Relaxed structures: HNiOF

In HNiOF, one Ni atom in 7 was replaced by Pd or Bi. All runs used one cell of 28 atoms, in which the atoms and the lattice relaxed.

HNiOF (R3m), spin-polarized, relaxed in r2SCAN (VASP):
{"group": "R3m", "cell": {"a": 3.068, "c": 14.128}, "sites": [["F", "3a", 0, 0, 0.5866], ["H", "3a", 0, 0, 0.4664], ["Ni", "3a", 0, 0, 0.9998], ["O", "3a", 0, 0, 0.3972]]}

HNiOF (R3m), spin-polarized, relaxed in PBEsol (VASP):
{"group": "R3m", "cell": {"a": 3.05, "c": 13.912}, "sites": [["F", "3a", 0, 0, 0.4163], ["H", "3a", 0, 0, 0.5311], ["Ni", "3a", 0, 0, 0.9995], ["O", "3a", 0, 0, 0.6031]]}

Pd substituting for Ni in HNiOF (R3m), 1 in 7, spin-polarized, relaxed in r2SCAN (VASP):
{"group": "R3", "cell": {"a": 8.236, "c": 14.124}, "sites": [["F", "3a", 0, 0, 0.4122], ["F", "9b", 0.0533, 0.2611, 0.082], ["F", "9b", 0.1425, 0.7133, 0.4131], ["H", "3a", 0, 0, 0.5339], ["H", "9b", 0.0489, 0.2428, 0.2002], ["H", "9b", 0.135, 0.7179, 0.5326], ["Ni", "9b", 0.0429, 0.2333, 0.6672], ["Ni", "9b", 0.1441, 0.7107, 0.9996], ["O", "3a", 0, 0, 0.6032], ["O", "9b", 0.0463, 0.2377, 0.2695], ["O", "9b", 0.1305, 0.7186, 0.602], ["Pd", "3a", 0, 0, 0.002]]}

Pd substituting for Ni in HNiOF (R3m), 1 in 7, spin-polarized, relaxed in PBEsol (VASP):
{"group": "R3", "cell": {"a": 8.202, "c": 13.872}, "sites": [["F", "3a", 0, 0, 0.4151], ["F", "9b", 0.0529, 0.2595, 0.0843], ["F", "9b", 0.1433, 0.715, 0.416], ["H", "3a", 0, 0, 0.5313], ["H", "9b", 0.0485, 0.2434, 0.1974], ["H", "9b", 0.1342, 0.7182, 0.5307], ["Ni", "9b", 0.0432, 0.2328, 0.6666], ["Ni", "9b", 0.1441, 0.7096, 0.9987], ["O", "3a", 0, 0, 0.6034], ["O", "9b", 0.046, 0.238, 0.2698], ["O", "9b", 0.1305, 0.7183, 0.6031], ["Pd", "3a", 0, 0, 0.0004]]}

Bi substituting for Ni in HNiOF (R3m), 1 in 7, spin-polarized, relaxed in r2SCAN (VASP):
{"group": "R3", "cell": {"a": 8.428, "c": 14.082}, "sites": [["Bi", "3a", 0, 0, 0.9783], ["F", "3a", 0, 0, 0.5897], ["F", "9b", 0.0353, 0.8004, 0.2534], ["F", "9b", 0.101, 0.3751, 0.5847], ["H", "3a", 0, 0, 0.4684], ["H", "9b", 0.0483, 0.8101, 0.1327], ["H", "9b", 0.135, 0.4112, 0.4683], ["Ni", "9b", 0.0434, 0.8166, 0.67], ["Ni", "9b", 0.1424, 0.4431, 0.0004], ["O", "3a", 0, 0, 0.3988], ["O", "9b", 0.0512, 0.8052, 0.0626], ["O", "9b", 0.1447, 0.4269, 0.3995]]}

Bi substituting for Ni in HNiOF (R3m), 1 in 7, spin-polarized, relaxed in PBEsol (VASP):
{"group": "R3", "cell": {"a": 8.365, "c": 13.928}, "sites": [["Bi", "3a", 0, 0, 0.0193], ["F", "3a", 0, 0, 0.4131], ["F", "9b", 0.0448, 0.4358, 0.7522], ["F", "9b", 0.1336, 0.7014, 0.4166], ["H", "3a", 0, 0, 0.5298], ["H", "9b", 0.0573, 0.2573, 0.198], ["H", "9b", 0.1394, 0.7141, 0.5292], ["Ni", "9b", 0.034, 0.2239, 0.6657], ["Ni", "9b", 0.1502, 0.7114, 0.996], ["O", "3a", 0, 0, 0.6017], ["O", "9b", 0.0526, 0.241, 0.2689], ["O", "9b", 0.1368, 0.7173, 0.6021]]}
